Crystal record: MgLaTiO4 (I4mm)

MgLaTiO4 was derived from MgLaScO4 (I4mm; itself made from MgLa2O4 by substitution) by replacing Sc by Y, then replacing Y by Ti.

How was it computed?
We optimised the atoms and lattice with plane-wave r2SCAN in VASP, keeping the symmetry. For comparison we relaxed it with PBEsol (VASP) and the machine-learned potential SevenNet-0.

Computing times, on virtual CPUs of a shared Intel Xeon server
Method | k-points | One run
r2SCAN (VASP) | 10×10×10 | 4.3 min on 4 CPUs
PBEsol (VASP) | 10×10×10 | 3.3 min on 2 CPUs
TPSS (VASP) | 10×10×10 | 13 min on 2 CPUs
SevenNet-0 | n/a | under 1 s on 1 CPU
One run is the wall time to compute the 7-atom cell from scratch, at fixed geometry with those k-points, plus any analysis of its bands, orbitals and charges, which differs between methods.

A machine-learned potential finds that this structure, once disturbed, distorts and gains at least 310 meV per atom. Bulk MgLaTiO4 was computed with parallel spins. At its relaxed geometry under PBEsol, the lower of two antiparallel starts ends within 15 meV per magnetic atom, so the true order is left open.

Where are the atoms?
data_MgLaTiO4
_symmetry_space_group_name_H-M 'I4mm'
_symmetry_Int_Tables_number 107
_cell_length_a 3.843
_cell_length_b 3.843
_cell_length_c 11.725
_cell_angle_alpha 90
_cell_angle_beta 90
_cell_angle_gamma 90
loop_
_atom_site_label
_atom_site_fract_x
_atom_site_fract_y
_atom_site_fract_z
O1 0 0.5 0.4904
O2 0 0 0.2094
O3 0 0 0.8186
Mg1 0 0 0.9799
Ti1 0 0 0.3696
La1 0 0 0.6416

What does the calculation predict?
Method | Band gap (eV) | Formation energy (eV/atom) | Spin moment per atom (μB) | Volume per atom (Å³)
r2SCAN | 0.13 | −2.940 | 0.14 | 12.37
PBEsol | 0.00 | −2.685 | 0.14 | 12.10
SevenNet-0 | n/a | −2.627 | n/a | 12.98

The r2SCAN gap is so narrow that the bands may be crossed or inverted.

What is known of its stability?
At 0 K, SevenNet-0 finds it unstable, with imaginary vibration at the zone centre (down to 280i cm⁻¹).